Cubic Rb3NaF4 from first principles

This crystal was derived from NaF (Fm-3m) by replacing 75% of the Na by Rb in an ordered pattern.

PBEsol: plane-wave DFT (VASP), gave the structure
HSE06@PBE: hybrid DFT (GPAW), at the PBEsol geometry
SCAN: meta-GGA DFT (GPAW), at the PBEsol geometry

Computing times, on virtual CPUs of a shared server
Method | k-points | One run
PBEsol (VASP) | 6×6×6 | not given
SCAN (GPAW) | 6×6×6 | 5.5 min on 2 CPUs
HSE06@PBE (GPAW) | 3×3×3 | 87 s on 2 CPUs
One run is the wall time to compute the 8-atom cell from scratch, at fixed geometry with those k-points, plus any analysis of its bands, orbitals and charges, which differs between methods.

A machine-learned potential finds that this structure, once disturbed, distorts and gains at least 31 meV per atom.

The crystal is cubic (Pm-3m). Its primitive cell in POSCAR format:
Rb3NaF4
1.0
-5.4649 0 0
0 0 5.4649
0 5.4649 0
F Rb Na
4 3 1
Direct
0.5 0.5 0.5
0.5 0 0
0 0.5 0
0 0 0.5
0 0 0
0 0.5 0.5
0.5 0 0.5
0.5 0.5 0

Rb has 6 F at 2.73 Å; Na has 6 F at 2.73 Å.

At 0 K, PBEsol finds it unstable, with imaginary vibration at the zone centre (down to 139i cm⁻¹).

Band gap (eV): PBEsol gives 5.03, HSE06@PBE gives 7.15, SCAN gives 5.70
Formation energy (eV/atom): PBEsol gives −2.604
Volume per atom (Å³): PBEsol gives 20.40
Bulk modulus (GPa): PBEsol gives 32
Harmonic-mean electron mass (m_e): PBEsol gives 0.520
Mean electronic permittivity: PBEsol gives 2.09
Shear modulus (GPa): PBEsol gives 16
Debye temperature from elasticity (K): PBEsol gives 256

In PBEsol the gap is direct in this ordered cell; the valence edge is mainly F p; the conduction edge is mainly Na s, Rb s and F s.